LuMnSi2 (Pnma)

The starting structure is that of ErRuB2 (Pnma), with Ru replaced by Mn, Er replaced by Lu, and B replaced by Si.

Method
VASP relaxed the atoms and the lattice in PBE, with PBE PAW potentials (Si, Mn_pv, Lu_3), a 520 eV cutoff, Gaussian smearing of 0.1 eV and 4×5×4 k-points along the computed cell's own vectors. The spins are collinear and spin–orbit coupling is left out, so no moment has an orbital part. An atom's moment is the part within a sphere round it, so the atoms' moments needn't add up to the cell's. In a test, such moments on V to Ni lay typically 0.2 to 0.4 μB from measured ordered moments. In a test, a search of spin orders like the one below ended with antiparallel spins for three in four known antiferromagnets, and with parallel ones for seven in eight ferromagnets.

Computing times, on virtual CPUs of a shared Intel Xeon server
Method | k-points | Work | Runs | Total CPU time
PBE (VASP) | 4×5×4 | 1 cell of 16 atoms, relaxed | 9 | 3.9 h
A total includes any relaxation, mostly from another method's geometry, and further runs for band edges, spin states, other properties or references, whose cells and meshes can differ.

The PBE formation energy is against the pure elements, each relaxed by the same method, and has no fitted corrections. In a test on known compounds, such values lay typically 0.05 eV per atom from measured enthalpies, and over 0.18 in one case of ten. It doesn't show whether the crystal is stable against other compounds.

Results
Property | Method and value
Net spin moment of the 16-atom cell | PBE gives 0.00 μB
Formation energy | PBE gives −0.514 eV/atom
Volume | PBE gives 15.83 Å³ per atom

In PBE the state given has antiparallel spins that cancel, and no gap or one of under 0.1 eV. Its spins started with sizes of 4 μB on Mn. The crystal was first relaxed from a start with parallel spins, and two other patterns of signs were then tried at that geometry. The lower lay 17 meV per atom of Mn below the first state, so it was relaxed in its turn and is the one given. The first had no atom with a moment of 0.1 μB or more, with a net moment of 0.00 μB for this cell. An order that wasn't tried may lie lower. The relaxation kept the symmetry of the atoms and their starting spins. Any distortions of under 0.02 Å were then averaged out.

Structure
The crystal is orthorhombic (Pnma). Its 16-atom cell in POSCAR format:
LuMnSi2
1.0
6.5086 0 0
0 6.0795 0
0 0 6.4027
Si Mn Lu
8 4 4
Direct
0.3294 0.0599 0.9447
0.8294 0.4401 0.5553
0.6706 0.5599 0.0553
0.1706 0.9401 0.4447
0.6706 0.9401 0.0553
0.1706 0.5599 0.4447
0.3294 0.4401 0.9447
0.8294 0.0599 0.5553
0.1512 0.25 0.6627
0.6512 0.25 0.8373
0.8488 0.75 0.3373
0.3488 0.75 0.1627
0.9861 0.25 0.1606
0.4861 0.25 0.3394
0.0139 0.75 0.8394
0.5139 0.75 0.6606

Spin moments in μB, in the same order of atoms:
PBE: −0.01 −0.01 0.01 0.01 0.01 0.01 −0.01 −0.01 1.24 1.24 −1.24 −1.24 −0.05 −0.05 0.05 0.05